Computed properties of Al4PAsSb2 (Ama2)

This crystal was built from In4PAsSb2 (I-4; itself made from InP by substitution) by rearranging the As and Sb atoms into a pattern of space group Ama2, then replacing In by Al.

VASP relaxed the cell in LDA, with PBE PAW potentials (Al, P, As, Sb), a 450 eV cutoff, Gaussian smearing of 0.02 eV. That geometry also served for the hybrid HSE06+D3(BJ) (VASP) and r2SCAN (VASP). A copy was also relaxed with the machine-learned potential MACE-MPA-0.

Computing times, on virtual CPUs of a shared server
Method | k-points | One run
LDA (VASP) | 4×4×3 | 2.7 min on 1 CPU
r2SCAN (VASP) | 4×4×3 | 6.8 min on 1 CPU
HSE06+D3(BJ) (VASP) | 2×2×2 | 6.4 min on 2 CPUs
MACE-MPA-0 | n/a | under 1 s on 1 CPU
One run is the wall time to compute the 16-atom cell from scratch, at fixed geometry with those k-points, plus any analysis of its bands, orbitals and charges, which differs between methods.

The formation energy's elemental references include orthorhombic P.

The crystal is orthorhombic, Ama2 (No. 40), with a = 8.261 Å, b = 8.264 Å, c = 11.618 Å. Its sites are P 4b (1/4, 0.247, 0.2497); As 4a (0, 0, 0.4997); Sb 4a (0, 0, 0.0008), 4b (3/4, 0.250, 0.2500); Al 4b (1/4, 0.018, 0.3782), 4b (1/4, 0.479, 0.3670), 8c (0.019, 0.261, 0.1272).

At 0 K, MACE-MPA-0 finds no imaginary vibration at the zone centre.

Band gap (eV): LDA gives 0.82, HSE06+D3(BJ) gives 1.56, r2SCAN gives 1.20
Formation energy (eV/atom): LDA gives −0.300, MACE-MPA-0 gives −0.324
Volume per atom (Å³): LDA gives 24.79, MACE-MPA-0 gives 25.43
Bulk modulus (GPa): MACE-MPA-0 gives 66
Harmonic-mean hole mass (m_e): LDA gives 0.23

In LDA the gap is nearly direct; the valence edge is mainly Sb p; the conduction edge is mainly Al p and As s.